Relaxed structures: CrTiWN3

One point defect at a time was put into CrTiWN3: W vacancy; Cr-on-W antisite; O interstitial. The perfect cell has 24 atoms. Its lattice was held, and the atoms relaxed.

CrTiWN3 (P3m1), relaxed in r2SCAN (VASP):
{"group": "P3m1", "cell": {"a": 2.825, "c": 8.153}, "sites": [["Cr", "1a", 0, 0, 0.495], ["N", "1c", "2/3", "1/3", 0.3464], ["N", "1c", "2/3", "1/3", 0.6606], ["N", "1c", "2/3", "1/3", 0.994], ["Ti", "1a", 0, 0, 0.1758], ["W", "1a", 0, 0, 0.8281]]}

CrTiWN3 (P3m1), relaxed in PBEsol (VASP):
{"group": "P3m1", "cell": {"a": 2.804, "c": 8.103}, "sites": [["Cr", "1a", 0, 0, 0.5045], ["N", "1c", "2/3", "1/3", 0.0042], ["N", "1c", "2/3", "1/3", 0.341], ["N", "1c", "2/3", "1/3", 0.6537], ["Ti", "1a", 0, 0, 0.8248], ["W", "1a", 0, 0, 0.1718]]}

A neutral W vacancy in CrTiWN3 (P3m1), 24-atom cell, relaxed in r2SCAN (VASP):
{"group": "P3m1", "cell": {"a": 5.65, "c": 8.153}, "sites": [["Cr", "1a", 0, 0, 0.4955], ["Cr", "3d", 0.5056, 0.0111, 0.5026], ["N", "1b", "1/3", "2/3", 0.0069], ["N", "1b", "1/3", "2/3", 0.331], ["N", "1b", "1/3", "2/3", 0.6499], ["N", "3d", 0.3304, 0.1652, 0.6545], ["N", "3d", 0.3389, 0.1695, 0.3481], ["N", "3d", 0.3471, 0.1736, 0.9967], ["Ti", "1a", 0, 0, 0.8504], ["Ti", "3d", 0.5019, 0.0039, 0.8266], ["W", "3d", 0.5021, 0.0043, 0.1697]]}

A neutral W vacancy in CrTiWN3 (P3m1), 24-atom cell, relaxed in PBEsol (VASP):
{"group": "P3m1", "cell": {"a": 5.607, "c": 8.103}, "sites": [["Cr", "1a", 0, 0, 0.4957], ["Cr", "3d", 0.5049, 0.0099, 0.5026], ["N", "1b", "1/3", "2/3", 0.0063], ["N", "1b", "1/3", "2/3", 0.3325], ["N", "1b", "1/3", "2/3", 0.6496], ["N", "3d", 0.3308, 0.1654, 0.6542], ["N", "3d", 0.338, 0.169, 0.3486], ["N", "3d", 0.3459, 0.1729, 0.9969], ["Ti", "1a", 0, 0, 0.8466], ["Ti", "3d", 0.5019, 0.0038, 0.8273], ["W", "3d", 0.5022, 0.0045, 0.1696]]}

A neutral Cr-on-W antisite in CrTiWN3 (P3m1), 24-atom cell, spin-polarized, relaxed in r2SCAN (VASP) (doubtful):
{"group": "P3m1", "cell": {"a": 5.65, "c": 8.153}, "sites": [["Cr", "1a", 0, 0, 0.1646], ["Cr", "1a", 0, 0, 0.4981], ["Cr", "3d", 0.508, 0.016, 0.5097], ["N", "1b", "1/3", "2/3", 0.0054], ["N", "1b", "1/3", "2/3", 0.3264], ["N", "1b", "1/3", "2/3", 0.6611], ["N", "3d", 0.3279, 0.1639, 0.3327], ["N", "3d", 0.332, 0.166, 0.0058], ["N", "3d", 0.3349, 0.1674, 0.6591], ["Ti", "1a", 0, 0, 0.8309], ["Ti", "3d", 0.0022, 0.5011, 0.8267], ["W", "3d", 0.5004, 0.0007, 0.1703]]}

A neutral Cr-on-W antisite in CrTiWN3 (P3m1), 24-atom cell, spin-polarized, relaxed in PBEsol (VASP):
{"group": "P3m1", "cell": {"a": 5.607, "c": 8.103}, "sites": [["Cr", "1a", 0, 0, 0.1702], ["Cr", "1a", 0, 0, 0.4989], ["Cr", "3d", 0.5018, 0.0036, 0.5035], ["N", "1b", "1/3", "2/3", 0.0058], ["N", "1b", "1/3", "2/3", 0.339], ["N", "1b", "1/3", "2/3", 0.6538], ["N", "3d", 0.3292, 0.1646, 0.3396], ["N", "3d", 0.3306, 0.1653, 0.0072], ["N", "3d", 0.3327, 0.1664, 0.6528], ["Ti", "1a", 0, 0, 0.8292], ["Ti", "3d", 0.0001, 0.5001, 0.8259], ["W", "3d", 0.5004, 0.0008, 0.172]]}

A neutral O interstitial in CrTiWN3 (P3m1), 24-atom cell, spin-polarized, relaxed in r2SCAN (VASP) (doubtful):
25
Lattice="5.6496 0 0 -2.8248 4.8927 0 0 0 8.1533" pbc="T T T"
N 1.345 0.735 0.094
N 4.172 0.727 0.097
N -0.067 3.172 0.076
N 2.749 3.191 0.095
W 1.338 2.367 1.431
W 4.171 2.365 1.432
W -0.062 4.794 1.437
W 2.767 4.815 1.436
N 2.752 3.185 2.725
N 1.375 0.739 2.755
N 4.176 0.731 2.753
N -0.079 3.155 2.772
Cr 1.486 2.333 4.144
Cr 4.01 2.371 4.127
Cr 2.89 0.119 4.2
Cr -0.032 0.209 4.209
N 0.617 3.516 5.352
N 1.377 0.833 5.472
N 4.208 0.893 5.467
N 2.762 3.159 5.457
O -0.729 3.336 5.452
Ti 1.405 2.361 6.817
Ti -0.049 4.849 6.807
Ti 2.769 4.872 6.78
Ti 4.084 2.332 6.872

A neutral O interstitial in CrTiWN3 (P3m1), 24-atom cell, spin-polarized, relaxed in PBEsol (VASP) (doubtful):
25
Lattice="5.6073 0 0 -2.8037 4.8561 0 0 0 8.1027" pbc="T T T"
N 4.13 0.733 0.092
N 1.335 0.75 0.091
N -0.072 3.17 0.07
N 2.721 3.188 0.092
W 4.135 2.368 1.448
W -0.067 4.785 1.45
W 2.748 4.81 1.429
W 1.329 2.377 1.452
N 1.351 0.745 2.803
N 4.165 0.757 2.786
N -0.083 3.163 2.814
N 2.733 3.215 2.786
Cr 2.883 0.112 4.134
Cr 1.471 2.322 4.112
Cr 3.998 2.326 4.077
Cr 5.567 0.013 4.161
N 0.594 3.507 5.281
N 1.374 0.802 5.374
N 4.201 0.852 5.379
O -0.707 3.197 5.421
N 2.741 3.176 5.356
Ti 2.747 4.833 6.733
Ti 4.053 2.321 6.847
Ti 1.378 2.369 6.768
Ti -0.052 4.811 6.757
